Relaxed structures: SrAgCu

The outermost plane of Ag on both faces of a (11-20) film of SrAgCu was replaced by Pd, Cd or Au. The film has 15 atoms in its cell. They relaxed, at the in-plane lattice that an earlier step gave it.

A (11-20) film of SrAgCu, about 11 Å thick, relaxed in PBEsol:
15
Lattice="4.0637 0 0 0 7.7457 0 0 0 21.9334" pbc="T T F"
Ag 2.032 6.483 6.488
Cu 2.032 1.279 6.6
Sr 0 3.853 6.657
Cu 2.032 5.174 8.704
Sr 0 7.734 8.68
Ag 2.032 2.594 8.769
Cu 2.032 1.263 10.967
Sr 0 3.889 10.967
Ag 2.032 6.451 10.967
Ag 2.032 2.594 13.164
Cu 2.032 5.174 13.23
Sr 0 7.734 13.254
Cu 2.032 1.279 15.334
Sr 0 3.853 15.277
Ag 2.032 6.483 15.446

A (11-20) film of SrAgCu, about 11 Å thick, relaxed in r2SCAN:
15
Lattice="4.0637 0 0 0 7.7457 0 0 0 21.9334" pbc="T T F"
Ag 2.032 6.483 6.402
Cu 2.032 1.289 6.519
Sr 0 3.845 6.554
Sr 0 7.729 8.636
Ag 2.032 2.588 8.729
Cu 2.032 5.182 8.659
Cu 2.032 1.274 10.967
Sr 0 3.884 10.967
Ag 2.032 6.447 10.967
Ag 2.032 2.588 13.205
Cu 2.032 5.182 13.274
Sr 0 7.729 13.297
Cu 2.032 1.289 15.414
Sr 0 3.845 15.379
Ag 2.032 6.483 15.532

A (11-20) film of SrAgCu, about 11 Å thick, with Pd for the outermost Ag, relaxed in PBEsol:
15
Lattice="4.0637 0 0 0 7.7457 0 0 0 21.9587" pbc="T T F"
Cu 2.032 1.19 6.593
Sr 0 4.075 6.625
Pd 2.032 6.426 6.723
Sr 0 7.689 8.633
Ag 2.032 2.571 8.714
Cu 2.032 5.144 8.808
Cu 2.032 1.309 10.979
Sr 0 3.85 10.979
Ag 2.032 6.491 10.979
Ag 2.032 2.571 13.245
Cu 2.032 5.144 13.151
Sr 0 7.689 13.325
Pd 2.032 6.426 15.236
Sr 0 4.075 15.333
Cu 2.032 1.19 15.366

A (11-20) film of SrAgCu, about 11 Å thick, with Pd for the outermost Ag, relaxed in r2SCAN:
15
Lattice="4.0637 0 0 0 7.7457 0 0 0 21.9587" pbc="T T F"
Cu 2.032 1.211 6.513
Sr 0 4.058 6.531
Pd 2.032 6.434 6.644
Sr 0 7.688 8.592
Ag 2.032 2.565 8.682
Cu 2.032 5.157 8.753
Cu 2.032 1.302 10.979
Sr 0 3.839 10.979
Ag 2.032 6.471 10.979
Cu 2.032 5.157 13.206
Ag 2.032 2.565 13.276
Sr 0 7.688 13.367
Pd 2.032 6.434 15.315
Cu 2.032 1.211 15.446
Sr 0 4.058 15.428

A (11-20) film of SrAgCu, about 11 Å thick, with Cd for the outermost Ag, relaxed in PBEsol:
15
Lattice="4.0637 0 0 0 7.7457 0 0 0 21.9587" pbc="T T F"
Cd 2.032 6.464 6.284
Cu 2.032 1.261 6.647
Sr 0 3.727 6.588
Sr 0 0.029 8.732
Cu 2.032 5.215 8.663
Ag 2.032 2.635 8.788
Cu 2.032 1.301 10.979
Sr 0 3.928 10.979
Ag 2.032 6.457 10.979
Sr 0 0.029 13.227
Ag 2.032 2.635 13.17
Cu 2.032 5.215 13.296
Cu 2.032 1.261 15.312
Sr 0 3.727 15.371
Cd 2.032 6.464 15.675

A (11-20) film of SrAgCu, about 11 Å thick, with Cd for the outermost Ag, relaxed in r2SCAN:
15
Lattice="4.0637 0 0 0 7.7457 0 0 0 21.9587" pbc="T T F"
Cd 2.032 6.456 6.19
Sr 0 3.717 6.461
Cu 2.032 1.256 6.579
Cu 2.032 5.227 8.619
Sr 0 0.027 8.695
Ag 2.032 2.635 8.742
Cu 2.032 1.328 10.979
Sr 0 3.923 10.979
Ag 2.032 6.459 10.979
Ag 2.032 2.635 13.216
Sr 0 0.027 13.263
Cu 2.032 5.227 13.339
Cu 2.032 1.256 15.38
Sr 0 3.717 15.498
Cd 2.032 6.456 15.768

A (11-20) film of SrAgCu, about 11 Å thick, with Au for the outermost Ag, relaxed in PBEsol:
15
Lattice="4.0637 0 0 0 7.7457 0 0 0 21.9587" pbc="T T F"
Cu 2.032 1.257 6.566
Au 2.032 6.471 6.62
Sr 0 3.942 6.654
Ag 2.032 2.568 8.741
Sr 0 7.726 8.663
Cu 2.032 5.135 8.779
Cu 2.032 1.29 10.979
Sr 0 3.868 10.979
Ag 2.032 6.481 10.979
Ag 2.032 2.568 13.218
Cu 2.032 5.135 13.18
Sr 0 7.726 13.296
Sr 0 3.942 15.305
Au 2.032 6.471 15.339
Cu 2.032 1.257 15.393

A (11-20) film of SrAgCu, about 11 Å thick, with Au for the outermost Ag, relaxed in r2SCAN:
15
Lattice="4.0637 0 0 0 7.7457 0 0 0 21.9587" pbc="T T F"
Cu 2.032 1.27 6.484
Au 2.032 6.467 6.538
Sr 0 3.932 6.551
Sr 0 7.721 8.619
Ag 2.032 2.563 8.701
Cu 2.032 5.145 8.737
Cu 2.032 1.299 10.979
Sr 0 3.867 10.979
Ag 2.032 6.475 10.979
Cu 2.032 5.145 13.222
Ag 2.032 2.563 13.257
Sr 0 7.721 13.339
Sr 0 3.932 15.408
Au 2.032 6.467 15.421
Cu 2.032 1.27 15.475
